Relaxed structures: SrAgTeF

In SrAgTeF, one Te atom in 8 was replaced by P, Sb or Bi. All runs used one cell of 32 atoms, in which the atoms and the lattice relaxed.

SrAgTeF (P4/nmm), relaxed in r2SCAN:
{"group": "P4/nmm", "origin": 2, "cell": {"a": 4.333, "c": 9.688}, "sites": [["Ag", "2a", 0.25, 0.75, 0], ["F", "2b", 0.25, 0.75, 0.5], ["Sr", "2c", 0.25, 0.25, 0.3656], ["Te", "2c", 0.25, 0.25, 0.8012]]}

P substituting for Te in SrAgTeF (P4/nmm), 1 in 8, spin-polarized, relaxed in r2SCAN:
{"group": "I4mm", "cell": {"a": 8.618, "c": 19.234}, "sites": [["Ag", "8d", 0, 0.2339, 0.4892], ["Ag", "8d", 0, 0.2497, 0.002], ["F", "8d", 0, 0.2484, 0.2509], ["F", "8d", 0, 0.2525, 0.7526], ["P", "2a", 0, 0, 0.4046], ["Sr", "2a", 0, 0, 0.1817], ["Sr", "2a", 0, 0, 0.6879], ["Sr", "4b", 0, 0.5, 0.1835], ["Sr", "8c", 0.2452, 0.2452, 0.3205], ["Te", "2a", 0, 0, 0.901], ["Te", "4b", 0, 0.5, 0.4027], ["Te", "8c", 0.2458, 0.2458, 0.5979]]}

P substituting for Te in SrAgTeF (P4/nmm), 1 in 8, spin-polarized, relaxed in PBEsol:
{"group": "I4mm", "cell": {"a": 8.537, "c": 18.803}, "sites": [["Ag", "8d", 0, 0.2349, 0.4894], ["Ag", "8d", 0, 0.2501, 0.0016], ["F", "8d", 0, 0.2482, 0.2505], ["F", "8d", 0, 0.2529, 0.753], ["P", "2a", 0, 0, 0.4047], ["Sr", "2a", 0, 0, 0.1799], ["Sr", "2a", 0, 0, 0.688], ["Sr", "4b", 0, 0.5, 0.1825], ["Sr", "8c", 0.244, 0.244, 0.3224], ["Te", "2a", 0, 0, 0.9012], ["Te", "4b", 0, 0.5, 0.4026], ["Te", "8c", 0.2451, 0.2451, 0.5972]]}

Sb substituting for Te in SrAgTeF (P4/nmm), 1 in 8, spin-polarized, relaxed in r2SCAN:
{"group": "I4mm", "cell": {"a": 8.64, "c": 19.51}, "sites": [["Ag", "8d", 0, 0.2426, 0.4976], ["Ag", "8d", 0, 0.2493, 0.001], ["F", "8d", 0, 0.2498, 0.7498], ["F", "8d", 0, 0.2524, 0.2503], ["Sb", "2a", 0, 0, 0.4026], ["Sr", "2a", 0, 0, 0.1849], ["Sr", "2a", 0, 0, 0.6819], ["Sr", "4b", 0, 0.5, 0.1822], ["Sr", "8c", 0.2493, 0.2493, 0.8167], ["Te", "2a", 0, 0, 0.9008], ["Te", "4b", 0, 0.5, 0.4032], ["Te", "8c", 0.2496, 0.2496, 0.0993]]}

Sb substituting for Te in SrAgTeF (P4/nmm), 1 in 8, spin-polarized, relaxed in PBEsol:
{"group": "I4mm", "cell": {"a": 8.559, "c": 19.07}, "sites": [["Ag", "8d", 0, 0.2437, 0.4981], ["Ag", "8d", 0, 0.2495, 0.0008], ["F", "8d", 0, 0.2498, 0.7497], ["F", "8d", 0, 0.2526, 0.2502], ["Sb", "2a", 0, 0, 0.4025], ["Sr", "2a", 0, 0, 0.184], ["Sr", "2a", 0, 0, 0.6804], ["Sr", "4b", 0, 0.5, 0.1809], ["Sr", "8c", 0.2494, 0.2494, 0.8182], ["Te", "2a", 0, 0, 0.9011], ["Te", "4b", 0, 0.5, 0.4035], ["Te", "8c", 0.2495, 0.2495, 0.0988]]}

Bi substituting for Te in SrAgTeF (P4/nmm), 1 in 8, spin-polarized, relaxed in r2SCAN:
{"group": "I4mm", "cell": {"a": 8.644, "c": 19.593}, "sites": [["Ag", "8d", 0, 0.2449, 0.5001], ["Ag", "8d", 0, 0.2494, 0.0009], ["Bi", "2a", 0, 0, 0.4009], ["F", "8d", 0, 0.249, 0.7489], ["F", "8d", 0, 0.2528, 0.2504], ["Sr", "2a", 0, 0, 0.1853], ["Sr", "2a", 0, 0, 0.6798], ["Sr", "4b", 0, 0.5, 0.1818], ["Sr", "8c", 0.2475, 0.2475, 0.8156], ["Te", "2a", 0, 0, 0.9009], ["Te", "4b", 0, 0.5, 0.4034], ["Te", "8c", 0.2483, 0.2483, 0.0998]]}

Bi substituting for Te in SrAgTeF (P4/nmm), 1 in 8, spin-polarized, relaxed in PBEsol:
{"group": "I4mm", "cell": {"a": 8.563, "c": 19.159}, "sites": [["Ag", "8d", 0, 0.2462, 0.5008], ["Ag", "8d", 0, 0.2495, 0.0006], ["Bi", "2a", 0, 0, 0.4009], ["F", "8d", 0, 0.2488, 0.7486], ["F", "8d", 0, 0.2532, 0.2504], ["Sr", "2a", 0, 0, 0.1846], ["Sr", "2a", 0, 0, 0.6779], ["Sr", "4b", 0, 0.5, 0.1805], ["Sr", "8c", 0.2472, 0.2472, 0.8169], ["Te", "2a", 0, 0, 0.9012], ["Te", "4b", 0, 0.5, 0.4037], ["Te", "8c", 0.2479, 0.2479, 0.0994]]}
